Relaxed structures: Y2Rh2Zn

Films of Y2Rh2Zn with (010) faces were cut to different thicknesses. Each has the bulk's composition, and bare surfaces. Indices refer to the conventional cell of the ordered crystal (C2/c). The in-plane lattice was held at the bulk's, and all atoms relaxed.

The (010) surface of Y2Rh2Zn (C2/c), 5.3 Å film, relaxed in r2SCAN:
20
Lattice="7.655 -0.0192 0 -2.8463 9.7085 0 0 0 17.242" pbc="T T F"
Y 1.658 3.083 6.57
Y -0.676 6.616 6.57
Zn 1.914 -0.005 6.694
Rh -0.184 1.286 6.94
Rh 1.166 8.413 6.94
Y 5.525 3.239 7.824
Y 3.111 6.441 7.824
Zn 5.741 -0.014 8.316
Rh 3.516 1.162 8.339
Rh 5.121 8.517 8.339
Rh 2.716 3.673 8.903
Zn 0.491 4.849 8.926
Rh -1.735 6.026 8.903
Y 0.707 1.596 9.418
Y 0.275 8.102 9.418
Rh 6.416 3.549 10.302
Rh 2.22 6.131 10.302
Zn 4.318 4.84 10.548
Y 4.574 1.752 10.672
Y 4.062 7.928 10.672

The (010) surface of Y2Rh2Zn (C2/c), 5.3 Å film, relaxed in PBEsol:
20
Lattice="7.6216 0 0 -2.8098 9.5488 0 0 0 17.242" pbc="T T F"
Zn 1.905 0 6.626
Y 1.686 3.067 6.607
Y -0.685 6.482 6.607
Rh -0.162 1.3 6.961
Rh 1.163 8.249 6.961
Y 5.49 3.199 7.824
Y 3.133 6.35 7.824
Zn 5.716 0 8.297
Rh 3.482 1.142 8.294
Rh 5.14 8.407 8.294
Rh 2.734 3.632 8.948
Zn 0.5 4.774 8.945
Rh -1.733 5.916 8.948
Y 0.727 1.576 9.418
Y 0.274 7.973 9.418
Rh 6.378 3.475 10.281
Rh 2.244 6.074 10.281
Y 4.531 1.708 10.635
Zn 4.311 4.774 10.616
Y 4.092 7.841 10.635

The (010) surface of Y2Rh2Zn (C2/c), 8.0 Å film, relaxed in r2SCAN:
30
Lattice="7.655 -0.0192 0 -2.8463 9.7085 0 0 0 19.8993" pbc="T T F"
Zn 1.914 -0.005 6.56
Y 1.771 3.14 6.601
Y -0.79 6.559 6.601
Rh -0.173 1.455 6.785
Rh 1.155 8.244 6.785
Zn 5.741 -0.014 7.9
Rh 3.568 1.266 8.016
Y 5.541 3.336 8.004
Y 3.095 6.344 8.004
Rh 5.069 8.414 8.016
Rh 2.733 3.619 9.138
Zn 0.491 4.849 9.122
Rh -1.752 6.08 9.138
Y 0.755 1.435 9.244
Y 0.227 8.264 9.244
Y 4.582 1.425 10.655
Y 4.054 8.255 10.655
Rh 6.56 3.61 10.762
Zn 4.318 4.84 10.778
Rh 2.076 6.07 10.762
Rh -0.26 1.275 11.883
Y 1.713 3.345 11.895
Y -0.732 6.354 11.895
Rh 1.241 8.424 11.883
Zn 1.914 -0.005 11.999
Rh 3.654 1.445 13.115
Rh 4.982 8.235 13.115
Zn 5.741 -0.014 13.339
Y 5.599 3.131 13.298
Y 3.038 6.549 13.298

The (010) surface of Y2Rh2Zn (C2/c), 8.0 Å film, relaxed in PBEsol:
30
Lattice="7.6216 0 0 -2.8098 9.5488 0 0 0 19.8993" pbc="T T F"
Zn 1.905 0 6.549
Y 1.782 3.112 6.63
Y -0.781 6.437 6.63
Rh -0.164 1.444 6.817
Rh 1.165 8.105 6.817
Zn 5.716 0 7.928
Rh 3.543 1.252 8.017
Y 5.517 3.296 8.019
Y 3.106 6.253 8.019
Rh 5.08 8.297 8.017
Zn 0.5 4.774 9.096
Rh 2.736 3.567 9.157
Rh -1.735 5.982 9.157
Y 0.756 1.418 9.255
Y 0.245 8.13 9.255
Y 4.567 1.418 10.644
Y 4.056 8.13 10.644
Rh 6.546 3.567 10.742
Rh 2.076 5.982 10.742
Zn 4.311 4.774 10.804
Rh -0.268 1.252 11.883
Y 1.706 3.296 11.881
Y -0.705 6.253 11.881
Rh 1.269 8.297 11.883
Zn 1.905 0 11.971
Rh 3.647 1.444 13.082
Rh 4.976 8.105 13.082
Y 5.593 3.112 13.269
Y 3.03 6.437 13.269
Zn 5.716 0 13.35
